Crystal record: Hf2V2C3 (I4/mmm)

This crystal was derived from Hf2Mo2C3 (I4/mmm; itself made from Nb4N3 by substitution) by replacing Mo by V.

We optimised the atoms and lattice with plane-wave r2SCAN in our DFT code, keeping the symmetry. We then ran the hybrid HSE06 (our DFT code) and RPA@r2SCAN (VASP) on the result. For comparison we relaxed it with PBEsol (our DFT code).

Computing times, on virtual CPUs of a shared Intel Xeon server
Method | k-points | One run
r2SCAN (our DFT code) | 11×11×11 | 1.9 min on 1 CPU
PBEsol (our DFT code) | 11×11×11 | 86 s on 1 CPU
r2SCAN+SOC (our DFT code) | 11×11×11 | 2.6 min on 2 CPUs
HSE06 (our DFT code) | 9×9×9 | 1.7 min on 8 CPUs
RPA@r2SCAN (VASP) | n/a | not given
PBEsol+DMFT (w2dynamics) | 12×12×12 | not given
One run is the wall time to compute the 7-atom cell from scratch, at fixed geometry with those k-points, plus any analysis of its bands, orbitals and charges, which differs between methods. The RPA's time for a cell covers about twenty starts of its program, on the primitive cell and several k-meshes, which count as one run. DMFT's k-points and times are for primitive cells, which can have fewer atoms, and one run covers its bands and all the iterations of its loop.

The formation energy's elemental references include diamond-cubic C. The RPA's numerical error is about 5 meV per atom in a crystal with a clear gap and 15 in one without, or at times three times that, so it doesn't resolve smaller differences. HSE06 tends to make a metal's bands too wide and its moments too large, so a GGA is often nearer to measurement. The density of states is a broadened average over interpolated bands, and can be 20% or more from the value at the Fermi level itself.

The crystal is tetragonal (I4/mmm). Its primitive cell in extended XYZ format, in Å:
7
Lattice="-2.2634 2.2634 4.1412 2.2634 -2.2634 4.1412 2.2634 2.2634 -4.1412" pbc="T T T"
C 2.263 0 2.071
C 0 2.263 2.071
C 0 0 0
V 2.263 0 0
V 0 2.263 0
Hf 0 0 6.177
Hf 0 0 2.106

Formation energy (eV/atom): r2SCAN gives −0.631, PBEsol gives −0.545, RPA@r2SCAN gives −0.573
Volume per atom (Å³): r2SCAN gives 12.12, PBEsol gives 11.87
Bulk modulus (GPa): PBEsol gives 223
Density of states at E_F (states/eV per atom): r2SCAN gives 0.69, HSE06 gives 0.28, PBEsol gives 0.80
Shear modulus (GPa): PBEsol gives 135
Debye temperature from elasticity (K): PBEsol gives 536
Highest phonon at Γ (cm⁻¹): PBEsol gives 814

It has no band gap in r2SCAN, and the states at the Fermi level are mainly V d. It has none in HSE06 either. Dynamical mean-field theory (PBEsol+DMFT in w2dynamics; U = 4.9 eV and J = 0.64 eV on V d) describes the paramagnet at 600 K. Such results depend on U and J. The paramagnet is a Fermi liquid. It has a mass enhancement of 1.4 and no large unscreened d moment.

At 0 K, PBEsol finds an imaginary vibration in a supercell of 448 atoms, which may only come from too few k-points.